Computed properties of Au6Ag5Sn (C2/m)

The starting structure is a calculated one from the Alexandria database (agm003676227).

r2SCAN: meta-GGA DFT (our DFT code), gave the structure
PBEsol: plane-wave DFT (our DFT code), relaxed for itself
SevenNet-l3i5: machine-learned potential, relaxed for itself

Computing times, on virtual CPUs of a shared AMD EPYC server
Method | k-points | One run
r2SCAN (our DFT code) | 8×8×4 | 92 s on 2 CPUs
r2SCAN (VASP) | 8×8×4 | not given
PBEsol (our DFT code) | 8×8×4 | 98 s on 1 CPU
r2SCAN+SOC (our DFT code) | 8×8×4 | 86 s on 6 CPUs
HSE06 (our DFT code) | 8×8×4 | 53 s on 16 CPUs
HSE12s (our DFT code) | 8×8×4 | 56 s on 16 CPUs
SevenNet-l3i5 | n/a | under 1 s on 1 CPU
One run is the wall time to compute the 12-atom cell from scratch, at fixed geometry with those k-points, plus any analysis of its bands, orbitals and charges, which differs between methods.

The density of states is a broadened average over interpolated bands, and can be 20% or more from the value at the Fermi level itself.

The crystal is monoclinic (C2/m). Its primitive cell in extended XYZ format, in Å:
12
Lattice="2.5299 -4.4098 -0.0041 2.5299 4.4098 -0.0041 -1.7761 0 9.6114" pbc="T T T"
Ag 0 0 0
Ag 2.53 -1.467 -0.004
Ag 2.53 1.467 -0.004
Ag 1.642 -2.94 4.802
Ag 1.642 2.94 4.802
Sn 1.642 0 4.802
Au -0.086 0 7.259
Au 3.37 0 2.345
Au 0.817 1.486 2.352
Au 2.467 -1.486 7.251
Au 2.467 1.486 7.251
Au 0.817 -1.486 2.352

Property | r2SCAN | PBEsol | SevenNet-l3i5
Formation energy (eV/atom) | −0.037 | −0.050 | −0.048
Volume per atom (Å³) | 17.87 | 17.28 | 18.49
Bulk modulus (GPa) | n/a | 138 | 109
Density of states within 0.4 eV of E_F (states/eV per atom) | 0.27 | 0.29 | n/a
Highest phonon at Γ (cm⁻¹) | n/a | 164 | 150

It has no band gap in r2SCAN. It has none in HSE06 or HSE12s either.

At 0 K, PBEsol finds no imaginary vibration at the zone centre.